Computed properties of K2S2O4ClF (Pm)

K2S2O4ClF was derived from RbSO2F (P21/m) by replacing 50% of the F by Cl in an ordered pattern, then replacing Rb by K.

PBEsol: plane-wave DFT (VASP), gave the structure
SevenNet-0+D3(BJ): machine-learned potential, relaxed for itself
SCAN: meta-GGA DFT (VASP), at the PBEsol geometry

Computing times, on virtual CPUs of a shared AMD EPYC server
Method | k-points | One run
PBEsol (VASP) | 5×4×3 | 4 min on 1 CPU
SCAN (VASP) | 5×4×3 | 12 min on 1 CPU
SevenNet-0+D3(BJ) | n/a | under 1 s on 1 CPU
One run is the wall time to compute the 10-atom cell from scratch, at fixed geometry with those k-points, plus any analysis of its bands, orbitals and charges, which differs between methods.

The formation energy's elemental references include the S8 molecule.

data_K2S2O4ClF
_symmetry_space_group_name_H-M 'Pm'
_symmetry_Int_Tables_number 6
_cell_length_a 4.955
_cell_length_b 5.559
_cell_length_c 7.673
_cell_angle_alpha 90
_cell_angle_beta 107.08
_cell_angle_gamma 90
loop_
_atom_site_label
_atom_site_fract_x
_atom_site_fract_y
_atom_site_fract_z
O1 0.6599 0.2807 0.3154
O2 0.3204 0.2193 0.6703
Cl1 0.9154 0 0.8802
F1 0.2094 0.5 0.1868
S1 0.5739 0.5 0.2034
S2 0.3722 0 0.7832
K1 0.8227 0.5 0.6683
K2 0.1456 0 0.3066

At 0 K, SevenNet-0+D3(BJ) finds no imaginary vibration in a supercell of 80 atoms.

Method | Band gap (eV) | Formation energy (eV/atom) | Volume per atom (Å³) | Bulk modulus (GPa)
PBEsol | 1.79 | −1.690 | 20.20 | n/a
SevenNet-0+D3(BJ) | n/a | −1.752 | 18.54 | 15
SCAN | 2.05 | n/a | n/a | n/a

In PBEsol the gap is nearly direct; the valence edge is mainly Cl p and O p; the conduction edge is mainly S p and O p.